Relaxed structures: HgO

A uniaxial stress strained HgO along [11-20]. Positive strain is tensile. The atoms and the rest of the lattice relaxed, so that the only stress is the imposed one.

HgO (P3221), -1% uniaxial strain along [11-20], relaxed in HSE06+D3 (VASP):
{"group": "C2", "cell": {"a": 6.386, "b": 3.639, "c": 8.866, "beta": 90.15}, "sites": [["Hg", "2a", 0, 0.2271, 0], ["Hg", "4c", 0.113, 0.8864, 0.3334], ["O", "2b", 0, 0.5587, 0.5], ["O", "4c", 0.2189, 0.2207, 0.1666]]}

HgO (P3221), -1% uniaxial strain along [11-20], relaxed in rev-vdW-DF2 (VASP):
{"group": "C2", "cell": {"a": 6.296, "b": 3.588, "c": 8.807, "beta": 90.23}, "sites": [["Hg", "2a", 0, 0.2514, 0], ["Hg", "4c", 0.1254, 0.8743, 0.3335], ["O", "2b", 0, 0.5279, 0.5], ["O", "4c", 0.2351, 0.236, 0.1665]]}

HgO (P3221), -1% uniaxial strain along [11-20], relaxed in r2SCAN+D3(BJ) (VASP):
{"group": "C2", "cell": {"a": 6.229, "b": 3.549, "c": 8.772, "beta": 90.24}, "sites": [["Hg", "2a", 0, 0.2492, 0], ["Hg", "4c", 0.1245, 0.8756, 0.3334], ["O", "2b", 0, 0.529, 0.5], ["O", "4c", 0.235, 0.2353, 0.1664]]}

HgO (P3221), +1% uniaxial strain along [11-20], relaxed in HSE06+D3 (VASP):
{"group": "C2", "cell": {"a": 6.346, "b": 3.712, "c": 8.839, "beta": 90.08}, "sites": [["Hg", "2a", 0, 0.7749, 0], ["Hg", "4c", 0.1132, 0.1124, "2/3"], ["O", "2b", 0, 0.4357, 0.5], ["O", "4c", 0.2197, 0.7823, 0.8332]]}

HgO (P3221), +1% uniaxial strain along [11-20], relaxed in rev-vdW-DF2 (VASP):
{"group": "C2", "cell": {"a": 6.259, "b": 3.66, "c": 8.755, "beta": 90.16}, "sites": [["Hg", "2a", 0, 0.7492, 0], ["Hg", "4c", 0.1256, 0.1255, 0.6667], ["O", "2b", 0, 0.4691, 0.5], ["O", "4c", 0.2353, 0.7654, 0.833]]}

HgO (P3221), +1% uniaxial strain along [11-20], relaxed in r2SCAN+D3(BJ) (VASP):
{"group": "C2", "cell": {"a": 6.189, "b": 3.621, "c": 8.717, "beta": 90.23}, "sites": [["Hg", "2a", 0, 0.7508, 0], ["Hg", "4c", 0.1248, 0.1247, 0.6668], ["O", "2b", 0, 0.4691, 0.5], ["O", "4c", 0.2352, 0.7653, 0.8331]]}

HgO (P3221), +2% uniaxial strain along [11-20], relaxed in HSE06+D3 (VASP) (doubtful: two programs disagree under rev-vdW-DF2):
{"group": "C2", "cell": {"a": 6.323, "b": 3.749, "c": 8.828, "beta": 90.19}, "sites": [["Hg", "2a", 0, 0.7762, 0], ["Hg", "4c", 0.1134, 0.1116, 0.6667], ["O", "2b", 0, 0.4323, 0.5], ["O", "4c", 0.2203, 0.7842, 0.8333]]}

HgO (P3221), +2% uniaxial strain along [11-20], relaxed in rev-vdW-DF2 (VASP) (doubtful: two programs disagree under rev-vdW-DF2):
{"group": "C2", "cell": {"a": 6.238, "b": 3.696, "c": 8.732, "beta": 90.35}, "sites": [["Hg", "2a", 0, 0.7497, 0], ["Hg", "4c", 0.1257, 0.1252, 0.6668], ["O", "2b", 0, 0.4672, 0.5], ["O", "4c", 0.2357, 0.7664, 0.8329]]}

HgO (P3221), +2% uniaxial strain along [11-20], relaxed in r2SCAN+D3(BJ) (VASP) (doubtful: two programs disagree under rev-vdW-DF2):
{"group": "C2", "cell": {"a": 6.168, "b": 3.657, "c": 8.693, "beta": 90.44}, "sites": [["Hg", "2a", 0, 0.7512, 0], ["Hg", "4c", 0.125, 0.1246, 0.6669], ["O", "2b", 0, 0.4677, 0.5], ["O", "4c", 0.2354, 0.766, 0.833]]}

HgO (P3221), +2% uniaxial strain along [11-20], other dimensions held, relaxed in HSE06+D3 (VASP):
{"group": "C2", "cell": {"a": 6.366, "b": 3.749, "c": 8.851, "beta": 90.0}, "sites": [["Hg", "2a", 0, 0.7783, 0], ["Hg", "4c", 0.112, 0.1106, 0.6666], ["O", "2b", 0, 0.4301, 0.5], ["O", "4c", 0.2183, 0.7853, 0.833]]}

HgO (P3221), +2% uniaxial strain along [11-20], other dimensions held, relaxed in rev-vdW-DF2 (VASP):
{"group": "C2", "cell": {"a": 6.277, "b": 3.696, "c": 8.78, "beta": 90.0}, "sites": [["Hg", "2a", 0, 0.7536, 0], ["Hg", "4c", 0.1237, 0.1232, 0.6666], ["O", "2b", 0, 0.4625, 0.5], ["O", "4c", 0.2332, 0.7688, 0.8325]]}

HgO (P3221), +2% uniaxial strain along [11-20], other dimensions held, relaxed in r2SCAN+D3(BJ) (VASP):
{"group": "C2", "cell": {"a": 6.209, "b": 3.657, "c": 8.745, "beta": 90.0}, "sites": [["Hg", "2a", 0, 0.7553, 0], ["Hg", "4c", 0.1228, 0.1225, 0.6665], ["O", "2b", 0, 0.4623, 0.5], ["O", "4c", 0.2328, 0.7687, 0.8325]]}
